Zn5Se3Te2 (C2/m)

Zn5Se3Te2 was derived from Pb5Se3Te2 (C2/m; itself made from PbSe by substitution) by replacing Pb by Sn, then replacing Sn by Zn.

How was it computed?
Structure relaxed by r2SCAN in a DFT program. Relaxed separately: PBEsol and the machine-learned potential PET-OMAD-S.

Computing times, on virtual CPUs of a shared Intel Xeon server
Method | k-points | One run
r2SCAN | 8×8×8 | 3.9 min on 4 CPUs
PBEsol | 8×8×8 | 4.6 min on 2 CPUs
HSE06 | 4×4×4 | 5 min on 2 CPUs
HSEsol | 4×4×4 | 4.7 min on 2 CPUs
PET-OMAD-S | n/a | under 1 s on 1 CPU
One run is the wall time to compute the 10-atom cell from scratch, at fixed geometry with those k-points, plus any analysis of its bands, orbitals and charges, which differs between methods.

A machine-learned potential finds that this structure, once disturbed, distorts and gains at least 129 meV per atom. The density of states is a broadened average over interpolated bands, and can be 20% or more from the value at the Fermi level itself.

What does the calculation predict?
Property | Method and value
Formation energy (eV/atom) | r2SCAN gives −0.403, PBEsol gives −0.307, PET-OMAD-S gives −0.311
Volume per atom (Å³) | r2SCAN gives 21.11, PBEsol gives 20.19, PET-OMAD-S gives 20.18
Bulk modulus (GPa) | PET-OMAD-S gives 56
Density of states at E_F (states/eV per atom) | r2SCAN gives 0.16, PBEsol gives 0.24

It has no band gap in r2SCAN, and the states at the Fermi level are mainly Te p and Zn s.

What has been measured?
A sample of this composition has been made, with a cell that fits F-43m (Suthagar et al., 2012).

What is known of its stability?
At 0 K, PET-OMAD-S finds it unstable, with imaginary vibration in a supercell of 40 atoms (down to 51i cm⁻¹).

Where are the atoms?
The crystal is monoclinic (C2/m). Its primitive cell in extended XYZ format, in Å:
10
Lattice="0 -3.8178 0 -6.5389 1.9089 -0.0607 -1.8622 1.9089 -8.472" pbc="T T T"
Se -6.073 0 -3.365
Se -2.329 0 -5.168
Se 0 0 0
Te -5.352 1.909 -6.701
Te -3.049 -1.909 -1.831
Zn -5.01 0 -1.074
Zn -1.029 0 -2.52
Zn -4.201 1.909 -4.266
Zn -7.372 0 -6.013
Zn -3.391 0 -7.459